Relaxed structures: CdSnSiGeO7

A uniaxial stress strained CdSnSiGeO7 along [010]. Positive strain is tensile. Indices refer to the conventional cell of the ordered crystal (P1). The atoms and the rest of the lattice relaxed, so that the only stress is the imposed one.

CdSnSiGeO7 (P1), -2.4% uniaxial strain along [010], relaxed in r2SCAN (VASP):
11
Lattice="1.1629 0.0256 -5.4304 -5.3548 0.018 -0.0182 0.6929 4.6843 0.7825" pbc="T T T"
O -1.58 3.731 -4.159
Si -2.861 2.746 -3.881
O -2.414 1.374 -3.119
O -4.02 3.513 -3.07
Sn -0.265 4.691 -2.9
O 0.06 0.93 -2.146
O -1.179 3.489 -1.471
Cd -3.41 0.18 -1.413
Ge -0.59 1.969 -0.877
O -4.48 2.295 0.025
O -1.765 1.081 0.051

CdSnSiGeO7 (P1), -2.4% uniaxial strain along [010], relaxed in PBEsol (VASP):
11
Lattice="1.1759 0.0226 -5.4299 -5.3562 0.0141 -0.0057 0.6947 4.6966 0.7838" pbc="T T T"
O -1.559 3.735 -4.167
Si -2.848 2.752 -3.862
O -2.394 1.374 -3.091
O -3.998 3.523 -3.026
Sn -0.251 4.7 -2.897
O 0.081 0.933 -2.144
O -1.186 3.496 -1.479
Cd -3.404 0.169 -1.412
Ge -0.597 1.97 -0.88
O -1.789 1.084 0.04
O -4.493 2.294 0.045

CdSnSiGeO7 (P1), -1.2% uniaxial strain along [010], relaxed in r2SCAN (VASP):
11
Lattice="1.1813 0.0292 -5.4103 -5.4206 0.0111 -0.0147 0.7073 4.6617 0.7772" pbc="T T T"
O -1.613 3.726 -4.143
Si -2.891 2.735 -3.868
O -2.426 1.373 -3.098
O -4.069 3.488 -3.07
Sn -0.262 4.66 -2.891
O 0.062 0.917 -2.138
O -1.177 3.474 -1.455
Cd -3.446 0.194 -1.415
Ge -0.591 1.949 -0.867
O -4.532 2.257 0.024
O -1.783 1.078 0.055

CdSnSiGeO7 (P1), -1.2% uniaxial strain along [010], relaxed in PBEsol (VASP):
11
Lattice="1.1937 0.0262 -5.4091 -5.422 0.007 -0.0026 0.7093 4.674 0.7785" pbc="T T T"
O -1.592 3.73 -4.151
Si -2.878 2.739 -3.85
O -2.405 1.373 -3.07
O -4.048 3.497 -3.028
Sn -0.248 4.669 -2.887
O 0.082 0.919 -2.137
O -1.185 3.481 -1.46
Cd -3.44 0.187 -1.412
Ge -0.598 1.95 -0.87
O -1.806 1.08 0.045
O -4.544 2.254 0.042

CdSnSiGeO7 (P1), +1.2% uniaxial strain along [010], relaxed in r2SCAN (VASP):
11
Lattice="1.2171 0.0356 -5.3695 -5.5523 -0.0027 -0.0084 0.7355 4.617 0.7672" pbc="T T T"
O -1.672 3.711 -4.114
Si -2.95 2.713 -3.843
O -2.453 1.368 -3.059
O -4.16 3.442 -3.068
Sn -0.257 4.599 -2.871
O 0.063 0.89 -2.121
Cd -3.523 0.218 -1.419
O -1.177 3.442 -1.425
Ge -0.594 1.911 -0.843
O -4.638 2.192 0.022
O -1.822 1.069 0.063

CdSnSiGeO7 (P1), +1.2% uniaxial strain along [010], relaxed in PBEsol (VASP):
11
Lattice="1.2283 0.0314 -5.3679 -5.5537 -0.0065 0.0028 0.7373 4.6284 0.7695" pbc="T T T"
O -1.655 3.716 -4.12
Si -2.939 2.716 -3.827
O -2.433 1.368 -3.032
O -4.144 3.448 -3.029
Sn -0.244 4.605 -2.866
O 0.083 0.89 -2.12
Cd -3.517 0.216 -1.415
O -1.184 3.449 -1.426
Ge -0.601 1.91 -0.847
O -4.648 2.186 0.037
O -1.843 1.073 0.055

CdSnSiGeO7 (P1), +2.4% uniaxial strain along [010], relaxed in r2SCAN (VASP):
11
Lattice="1.2352 0.0376 -5.3492 -5.6181 -0.0089 -0.0048 0.7489 4.5952 0.7631" pbc="T T T"
O -1.699 3.701 -4.099
Si -2.98 2.702 -3.828
O -4.203 3.422 -3.061
O -2.468 1.365 -3.041
Sn -0.254 4.569 -2.86
O 0.063 0.877 -2.113
Cd -3.564 0.227 -1.422
O -1.177 3.425 -1.411
Ge -0.596 1.891 -0.831
O -4.694 2.164 0.022
O -1.841 1.064 0.067

CdSnSiGeO7 (P1), +2.4% uniaxial strain along [010], relaxed in PBEsol (VASP):
11
Lattice="1.2451 0.0333 -5.3468 -5.6196 -0.0126 0.0052 0.7507 4.6064 0.7655" pbc="T T T"
O -1.684 3.706 -4.105
Si -2.97 2.704 -3.813
O -2.449 1.364 -3.014
O -4.189 3.426 -3.027
Sn -0.243 4.574 -2.855
O 0.082 0.876 -2.112
Cd -3.558 0.227 -1.417
O -1.185 3.433 -1.41
Ge -0.603 1.891 -0.835
O -4.702 2.156 0.035
O -1.862 1.069 0.059

CdSnSiGeO7 (P1), +2.4% uniaxial strain along [010], other dimensions held, relaxed in r2SCAN (VASP):
11
Lattice="1.2279 0.0325 -5.3901 -5.6181 0.0043 -0.0122 0.7389 4.639 0.7722" pbc="T T T"
O -1.714 3.739 -4.128
Si -2.997 2.732 -3.861
O -2.482 1.383 -3.079
O -4.22 3.465 -3.096
Sn -0.268 4.619 -2.881
O 0.057 0.884 -2.121
Cd -3.557 0.233 -1.43
O -1.182 3.454 -1.428
Ge -0.598 1.916 -0.843
O -4.705 2.201 0.026
O -1.839 1.076 0.063

CdSnSiGeO7 (P1), +2.4% uniaxial strain along [010], other dimensions held, relaxed in PBEsol (VASP):
11
Lattice="1.2399 0.029 -5.3884 -5.6196 0.0001 -0.0001 0.7409 4.6509 0.7739" pbc="T T T"
O -1.697 3.745 -4.134
Si -2.985 2.736 -3.845
O -2.462 1.383 -3.051
O -4.204 3.47 -3.059
Sn -0.255 4.625 -2.875
O 0.077 0.882 -2.119
Cd -3.55 0.233 -1.424
O -1.19 3.462 -1.428
Ge -0.604 1.915 -0.847
O -4.714 2.195 0.041
O -1.86 1.079 0.055
